Relaxed structures: NbMoRuCo

A uniaxial stress strained NbMoRuCo along [111]. Positive strain is tensile. The atoms and the rest of the lattice relaxed, so that the only stress is the imposed one.

NbMoRuCo (F-43m), spin-polarized, relaxed in LDA (GPAW):
{"group": "F-43m", "cell": {"a": 6.028}, "sites": [["Co", "4a", 0, 0, 0], ["Mo", "4d", 0.25, 0.25, 0.75], ["Nb", "4b", 0, 0, 0.5], ["Ru", "4c", 0.25, 0.25, 0.25]]}

NbMoRuCo (F-43m), spin-polarized, relaxed in r2SCAN (VASP) (doubtful):
{"group": "F-43m", "cell": {"a": 6.182}, "sites": [["Co", "4a", 0, 0, 0], ["Mo", "4d", 0.25, 0.25, 0.75], ["Nb", "4b", 0, 0, 0.5], ["Ru", "4c", 0.25, 0.25, 0.25]]}

NbMoRuCo (F-43m), -2.4% uniaxial strain along [111], spin-polarized, relaxed in PBEsol (VASP):
{"group": "R3m", "cell": {"a": 4.334, "c": 10.276}, "sites": [["Co", "3a", 0, 0, 0.0047], ["Mo", "3a", 0, 0, 0.2472], ["Nb", "3a", 0, 0, 0.4997], ["Ru", "3a", 0, 0, 0.7483]]}

NbMoRuCo (F-43m), -2.4% uniaxial strain along [111], spin-polarized, relaxed in r2SCAN (VASP) (doubtful):
{"group": "R3m", "cell": {"a": 4.402, "c": 10.451}, "sites": [["Co", "3a", 0, 0, 0.0003], ["Mo", "3a", 0, 0, 0.2486], ["Nb", "3a", 0, 0, 0.5005], ["Ru", "3a", 0, 0, 0.7506]]}

NbMoRuCo (F-43m), -1.2% uniaxial strain along [111], spin-polarized, relaxed in PBEsol (VASP):
{"group": "R3m", "cell": {"a": 4.317, "c": 10.402}, "sites": [["Co", "3a", 0, 0, 0.9969], ["Mo", "3a", 0, 0, 0.7517], ["Nb", "3a", 0, 0, 0.5002], ["Ru", "3a", 0, 0, 0.2512]]}

NbMoRuCo (F-43m), -1.2% uniaxial strain along [111], spin-polarized, relaxed in r2SCAN (VASP) (doubtful):
{"group": "R3m", "cell": {"a": 4.387, "c": 10.579}, "sites": [["Co", "3a", 0, 0, 0.0002], ["Mo", "3a", 0, 0, 0.2493], ["Nb", "3a", 0, 0, 0.5003], ["Ru", "3a", 0, 0, 0.7503]]}

NbMoRuCo (F-43m), +1.2% uniaxial strain along [111], spin-polarized, relaxed in PBEsol (VASP):
{"group": "R3m", "cell": {"a": 4.277, "c": 10.655}, "sites": [["Co", "3a", 0, 0, 0.0047], ["Mo", "3a", 0, 0, 0.7471], ["Nb", "3a", 0, 0, 0.4998], ["Ru", "3a", 0, 0, 0.2483]]}

NbMoRuCo (F-43m), +2.4% uniaxial strain along [111], spin-polarized, relaxed in PBEsol (VASP):
{"group": "R3m", "cell": {"a": 4.255, "c": 10.781}, "sites": [["Co", "3a", 0, 0, 0.0099], ["Mo", "3a", 0, 0, 0.7434], ["Nb", "3a", 0, 0, 0.4996], ["Ru", "3a", 0, 0, 0.2472]]}

NbMoRuCo (F-43m), +2.4% uniaxial strain along [111], spin-polarized, relaxed in r2SCAN (VASP) (doubtful):
{"group": "R3m", "cell": {"a": 4.342, "c": 10.965}, "sites": [["Co", "3a", 0, 0, 0.0007], ["Mo", "3a", 0, 0, 0.7484], ["Nb", "3a", 0, 0, 0.5006], ["Ru", "3a", 0, 0, 0.2503]]}

NbMoRuCo (F-43m), +2.4% uniaxial strain along [111], other dimensions held, spin-polarized, relaxed in PBEsol (VASP):
{"group": "R3m", "cell": {"a": 4.298, "c": 10.781}, "sites": [["Co", "3a", 0, 0, 0.9932], ["Mo", "3a", 0, 0, 0.2546], ["Nb", "3a", 0, 0, 0.4999], ["Ru", "3a", 0, 0, 0.7522]]}

NbMoRuCo (F-43m), +2.4% uniaxial strain along [111], other dimensions held, spin-polarized, relaxed in r2SCAN (VASP) (doubtful):
{"group": "R3m", "cell": {"a": 4.371, "c": 10.965}, "sites": [["Co", "3a", 0, 0, 0.0005], ["Mo", "3a", 0, 0, 0.7488], ["Nb", "3a", 0, 0, 0.5005], ["Ru", "3a", 0, 0, 0.2502]]}
